Relaxed structures: CdAg5Zn2

In CdAg5Zn2, every Ag atom was replaced by Pd, In or Au. Each began in the structure of CdAg5Zn2, and the atoms and the lattice relaxed within its symmetry.

CdPd5Zn2 (I4/mmm), unstable to distortion according to a learned potential, relaxed in PBEsol (VASP):
{"group": "I4/mmm", "cell": {"a": 6.228, "c": 6.086}, "sites": [["Cd", "2a", 0, 0, 0], ["Pd", "2b", 0, 0, 0.5], ["Pd", "8f", 0.25, 0.25, 0.25], ["Zn", "4c", 0, 0.5, 0]]}

CdIn5Zn2 (I4/mmm), unstable to distortion according to a learned potential, relaxed in PBEsol (VASP):
{"group": "I4/mmm", "cell": {"a": 6.397, "c": 8.713}, "sites": [["Cd", "2a", 0, 0, 0], ["In", "2b", 0, 0, 0.5], ["In", "8f", 0.25, 0.25, 0.25], ["Zn", "4c", 0, 0.5, 0]]}

CdAu5Zn2 (I4/mmm), unstable to distortion according to a learned potential, relaxed in PBEsol (VASP):
{"group": "I4/mmm", "cell": {"a": 6.621, "c": 6.077}, "sites": [["Au", "2b", 0, 0, 0.5], ["Au", "8f", 0.25, 0.25, 0.25], ["Cd", "2a", 0, 0, 0], ["Zn", "4c", 0, 0.5, 0]]}

CdPd5Zn2 (I4/mmm), held on the lattice of CdAg5Zn2, relaxed in r2SCAN (VASP):
{"group": "I4/mmm", "cell": {"a": 6.574, "c": 6.264}, "sites": [["Cd", "2a", 0, 0, 0], ["Pd", "2b", 0, 0, 0.5], ["Pd", "8f", 0.25, 0.25, 0.25], ["Zn", "4c", 0, 0.5, 0]]}

CdPd5Zn2 (I4/mmm), held on the lattice of CdAg5Zn2, relaxed in PBEsol (VASP):
{"group": "I4/mmm", "cell": {"a": 6.509, "c": 6.199}, "sites": [["Cd", "2a", 0, 0, 0], ["Pd", "2b", 0, 0, 0.5], ["Pd", "8f", 0.25, 0.25, 0.25], ["Zn", "4c", 0, 0.5, 0]]}
